Relaxed structures: InAlP2

In InAlP2, one In atom in 8 (site 1 of 2) was replaced by Cd, Sn or Pb. All runs used one cell of 32 atoms, in which the atoms and the lattice relaxed.

InAlP2 (Aem2), relaxed in r2SCAN:
{"group": "Aem2", "cell": {"a": 8.052, "b": 8.041, "c": 11.338}, "sites": [["Al", "4b", 0.5, 0, 0.4993], ["Al", "4c", 0.2581, 0.25, 0.7499], ["In", "4a", 0, 0, 0.5], ["In", "4c", 0.2587, 0.25, 0.25], ["P", "4c", 0.0131, 0.25, 0.6353], ["P", "4c", 0.4859, 0.25, 0.6153], ["P", "8d", 0.2637, 0.0136, 0.8751]]}

InAlP2 (Aem2), relaxed in PBEsol:
{"group": "Aem2", "cell": {"a": 8.022, "b": 8.018, "c": 11.304}, "sites": [["Al", "4b", 0.5, 0, 0.4995], ["Al", "4c", 0.2578, 0.25, 0.7499], ["In", "4a", 0, 0, 0.5], ["In", "4c", 0.259, 0.25, 0.25], ["P", "4c", 0.0122, 0.25, 0.635], ["P", "4c", 0.486, 0.25, 0.6154], ["P", "8d", 0.2632, 0.0131, 0.8751]]}

InAlP2 (Aem2), relaxed in r2SCAN+rVV10+SOC:
{"group": "Aem2", "cell": {"a": 8.03, "b": 8.019, "c": 11.307}, "sites": [["Al", "4b", 0.5, 0, 0.4995], ["Al", "4c", 0.258, 0.25, 0.7499], ["In", "4a", 0, 0, 0.4998], ["In", "4c", 0.2586, 0.25, 0.2499], ["P", "4c", 0.0129, 0.25, 0.6352], ["P", "4c", 0.4859, 0.25, 0.6154], ["P", "8d", 0.2636, 0.0135, 0.8751]]}

Cd substituting for In (site 1 of 2) in InAlP2 (Aem2), 1 in 8, relaxed in r2SCAN:
32
Lattice="-0.0003 -7.9799 0 8.0389 0.0003 0 0 0 11.4285" pbc="T T T"
P 4.134 -5.987 1.322
P 3.904 -1.993 1.322
P 7.94 -5.991 1.563
P 0.099 -1.989 1.563
In 2.078 -5.982 2.852
Al 5.969 -5.978 2.853
Al 2.07 -2.002 2.853
In 5.961 -1.998 2.852
P 5.918 -7.871 4.289
P 5.915 -4.097 4.298
P 2.123 -3.883 4.298
P 2.121 -0.109 4.289
In 0 -3.99 5.712
Al 4.019 -3.99 5.711
In 0 0 5.713
Al 4.019 0 5.712
P 3.906 -5.98 7.028
P 4.133 -2 7.028
P 0.104 -5.984 7.267
P 7.935 -1.995 7.267
Al 2.085 -5.996 8.572
In 5.951 -6.005 8.576
In 2.088 -1.974 8.576
Al 5.954 -1.984 8.572
P 2.127 -7.866 9.997
P 2.121 -4.094 10.001
P 5.917 -3.885 10.001
P 5.911 -0.114 9.997
In 0 -3.99 11.416
Al 4.019 -3.99 11.424
Cd 0 0 11.383
Al 4.019 0 11.405

Cd substituting for In (site 1 of 2) in InAlP2 (Aem2), 1 in 8, relaxed in PBEsol:
32
Lattice="0.0001 -7.9591 0 8.0055 -0.0001 0 0 0 11.3831" pbc="T T T"
In 0 -3.98 -0.001
P 4.116 -5.972 1.318
P 3.89 -1.987 1.318
P 7.913 -5.988 1.543
P 0.092 -1.972 1.543
In 2.068 -5.966 2.838
Al 5.951 -5.963 2.839
Al 2.055 -1.996 2.839
In 5.937 -1.994 2.838
P 5.898 -7.855 4.27
P 5.896 -4.083 4.279
P 2.11 -3.876 4.279
P 2.108 -0.105 4.27
In 0 -3.98 5.69
Al 4.003 -3.98 5.689
In 0 0 5.69
Al 4.003 0 5.69
P 3.891 -5.965 7.002
P 4.115 -1.995 7.002
P 0.095 -5.969 7.235
P 7.91 -1.99 7.235
Al 2.072 -5.982 8.541
In 5.923 -5.991 8.545
In 2.082 -1.969 8.545
Al 5.934 -1.978 8.541
P 2.104 -7.849 9.965
P 2.107 -4.08 9.962
P 5.899 -3.879 9.962
P 5.901 -0.11 9.965
Cd 0 0 11.341
Al 4.003 -3.98 11.38
Al 4.003 0 11.358

Cd substituting for In (site 1 of 2) in InAlP2 (Aem2), 1 in 8, relaxed in r2SCAN+rVV10+SOC:
32
Lattice="-0.0005 -7.9538 0 8.0154 0.0005 0 0 0 11.4013" pbc="T T T"
P 4.122 -5.967 1.32
P 3.893 -1.986 1.32
P 7.919 -5.973 1.558
P 0.096 -1.981 1.558
In 2.072 -5.962 2.845
Al 5.953 -5.958 2.846
Al 2.062 -1.995 2.846
In 5.943 -1.992 2.845
P 5.901 -7.846 4.279
P 5.899 -4.083 4.288
P 2.116 -3.871 4.288
P 2.114 -0.108 4.279
In 0 -3.977 5.697
Al 4.007 -3.977 5.699
In 0 0 5.698
Al 4.008 0 5.699
P 3.894 -5.96 7.012
P 4.121 -1.993 7.012
P 0.101 -5.965 7.249
P 7.914 -1.989 7.249
Al 2.077 -5.977 8.552
In 5.933 -5.986 8.555
In 2.082 -1.967 8.555
Al 5.938 -1.977 8.552
P 2.119 -7.841 9.975
P 2.114 -4.08 9.977
P 5.9 -3.874 9.977
P 5.896 -0.113 9.975
In 0 -3.977 11.387
Al 4.007 -3.977 11.398
Cd 0 0 11.354
Al 4.008 0 11.379

Sn substituting for In (site 1 of 2) in InAlP2 (Aem2), 1 in 8, relaxed in r2SCAN:
32
Lattice="-0.0039 -8.023 0 8.1083 0.004 0 0 0 11.3006" pbc="T T T"
Al 4.052 -4.01 0.005
Al 4.054 0.002 0.058
P 4.167 -6.007 1.33
P 3.937 -2.013 1.33
P 8.002 -6.039 1.513
P 0.103 -1.98 1.513
In 2.093 -6.026 2.827
Al 6.017 -6.024 2.828
Al 2.088 -1.995 2.828
In 6.011 -1.993 2.827
P 5.99 -4.116 4.234
P 2.114 -3.903 4.234
P 5.972 -7.911 4.254
P 2.132 -0.108 4.254
Al 4.052 -4.01 5.607
Al 4.054 0.002 5.641
In -0.002 -4.012 5.674
In 0 0 5.663
P 3.937 -6.005 6.936
P 4.167 -2.014 6.936
P 0.106 -6.024 7.214
P 7.999 -1.995 7.214
Al 2.114 -6.009 8.47
In 5.989 -5.999 8.461
In 2.115 -2.02 8.461
Al 5.991 -2.01 8.47
P 2.241 -7.921 9.881
P 2.146 -4.122 9.902
P 5.958 -3.897 9.902
P 5.863 -0.098 9.881
Sn 0 0 11.184
In -0.002 -4.012 11.276

Sn substituting for In (site 1 of 2) in InAlP2 (Aem2), 1 in 8, relaxed in PBEsol:
32
Lattice="-0.0033 -7.9996 0 8.0791 0.0033 0 0 0 11.2622" pbc="T T T"
Al 4.038 -3.998 0.007
Al 4.04 0.002 0.071
P 4.151 -5.986 1.331
P 3.924 -2.01 1.331
P 7.98 -6.024 1.502
P 0.096 -1.972 1.502
In 2.085 -6.011 2.817
Al 6.001 -6.007 2.818
Al 2.074 -1.989 2.818
In 5.991 -1.985 2.817
P 5.957 -7.892 4.241
P 5.977 -4.1 4.218
P 2.098 -3.896 4.218
P 2.119 -0.105 4.241
Al 4.038 -3.998 5.583
In 0 0 5.646
Al 4.04 0.002 5.623
In -0.002 -4 5.659
P 3.924 -5.986 6.911
P 4.152 -2.01 6.911
P 0.098 -6.007 7.189
P 7.978 -1.989 7.189
Al 2.105 -5.992 8.44
In 5.964 -5.98 8.432
In 2.112 -2.016 8.432
Al 5.971 -2.004 8.44
P 2.236 -7.902 9.846
P 5.839 -0.094 9.846
P 2.134 -4.107 9.869
P 5.942 -3.89 9.869
Sn 0 0 11.135
In -0.002 -4 11.239

Sn substituting for In (site 1 of 2) in InAlP2 (Aem2), 1 in 8, relaxed in r2SCAN+rVV10+SOC:
32
Lattice="-0.0039 -8.0001 0 8.0885 0.0039 0 0 0 11.2629" pbc="T T T"
Al 4.042 -3.998 0.007
Al 4.044 0.002 0.063
P 4.157 -5.988 1.329
P 3.928 -2.008 1.329
P 7.984 -6.024 1.504
P 0.101 -1.972 1.504
In 2.086 -6.01 2.816
Al 6.005 -6.008 2.818
Al 2.08 -1.989 2.818
In 5.998 -1.986 2.816
P 5.959 -7.889 4.241
P 5.979 -4.104 4.219
P 2.106 -3.893 4.219
P 2.125 -0.107 4.241
Al 4.042 -3.998 5.586
In 0 0 5.644
Al 4.044 0.002 5.623
In -0.002 -4 5.657
P 3.927 -5.988 6.913
P 4.157 -2.009 6.913
P 0.104 -6.008 7.192
P 7.981 -1.989 7.192
Al 2.108 -5.992 8.442
In 5.974 -5.981 8.433
In 2.111 -2.015 8.433
Al 5.976 -2.004 8.442
P 2.237 -7.899 9.849
P 5.847 -0.097 9.849
P 2.14 -4.109 9.87
P 5.944 -3.887 9.87
Sn 0 0 11.14
In -0.002 -4 11.236

Pb substituting for In (site 1 of 2) in InAlP2 (Aem2), 1 in 8, relaxed in r2SCAN:
32
Lattice="-0.0015 -8.0527 0 8.1084 0.0015 0 0 0 11.3827" pbc="T T T"
Al 4.053 -4.026 0.001
Al 4.054 0.001 0.04
P 4.168 -6.032 1.339
P 3.939 -2.019 1.339
P 8 -5.982 1.596
P 0.107 -2.069 1.596
In 2.096 -6.036 2.865
Al 6.013 -6.027 2.867
Al 2.093 -2.024 2.867
In 6.01 -2.015 2.865
P 5.974 -7.94 4.281
P 5.975 -4.131 4.289
P 2.132 -3.92 4.289
P 2.132 -0.111 4.281
In -0.001 -4.026 5.71
Al 4.053 -4.026 5.661
In 0 0 5.705
Al 4.054 0.001 5.678
P 3.943 -6.02 6.97
P 4.164 -2.031 6.97
P 0.109 -6.043 7.256
P 7.998 -2.008 7.256
Al 2.127 -6.021 8.513
In 5.987 -6.02 8.513
In 2.12 -2.032 8.513
Al 5.98 -2.03 8.513
P 2.312 -7.942 9.873
P 5.795 -0.109 9.873
P 2.142 -4.136 9.969
P 5.965 -3.915 9.969
Pb 0 0 11.283
In -0.001 -4.026 11.38

Pb substituting for In (site 1 of 2) in InAlP2 (Aem2), 1 in 8, relaxed in PBEsol:
32
Lattice="-0.0011 -8.029 0 8.074 0.0011 0 0 0 11.3485" pbc="T T T"
Al 4.036 -4.014 0.003
Al 4.037 0.001 0.056
P 4.149 -6.011 1.341
P 3.924 -2.017 1.341
P 7.973 -5.971 1.58
P 0.1 -2.057 1.58
In 2.086 -6.019 2.857
Al 5.994 -6.01 2.859
Al 2.079 -2.018 2.859
In 5.987 -2.009 2.857
P 5.955 -7.92 4.268
P 5.959 -4.115 4.275
P 2.114 -3.913 4.275
P 2.118 -0.108 4.268
Al 4.036 -4.014 5.64
In -0.001 -4.014 5.698
In 0 0 5.691
Al 4.037 0.001 5.662
P 3.928 -6.002 6.948
P 4.145 -2.026 6.948
P 0.101 -6.026 7.234
P 7.972 -2.002 7.234
Al 2.117 -6.003 8.488
In 5.957 -6 8.488
In 2.115 -2.028 8.488
Al 5.956 -2.024 8.488
P 2.307 -7.924 9.844
P 5.766 -0.104 9.844
P 2.129 -4.121 9.94
P 5.944 -3.907 9.94
Pb 0 0 11.235
In -0.001 -4.014 11.345

Pb substituting for In (site 1 of 2) in InAlP2 (Aem2), 1 in 8, relaxed in r2SCAN+rVV10+SOC:
32
Lattice="-0.0017 -8.0275 0 8.0848 0.0017 0 0 0 11.346" pbc="T T T"
Al 4.042 -4.013 0.003
Al 4.042 0.001 0.05
P 4.155 -6.011 1.339
P 3.928 -2.015 1.339
P 7.979 -5.97 1.582
P 0.105 -2.056 1.582
In 2.088 -6.018 2.854
Al 5.999 -6.009 2.857
Al 2.084 -2.016 2.857
In 5.996 -2.008 2.854
P 5.959 -7.916 4.268
P 5.962 -4.117 4.274
P 2.121 -3.909 4.274
P 2.125 -0.11 4.268
Al 4.042 -4.013 5.64
In -0.001 -4.014 5.694
In 0 0 5.687
Al 4.042 0.001 5.661
P 3.932 -6.001 6.948
P 4.151 -2.025 6.948
P 0.107 -6.025 7.235
P 7.976 -2.001 7.235
Al 2.12 -6.003 8.487
In 5.969 -6 8.487
In 2.114 -2.026 8.487
Al 5.963 -2.023 8.487
P 2.308 -7.919 9.845
P 5.775 -0.107 9.845
P 2.135 -4.123 9.938
P 5.948 -3.903 9.938
Pb 0 0 11.235
In -0.001 -4.014 11.34
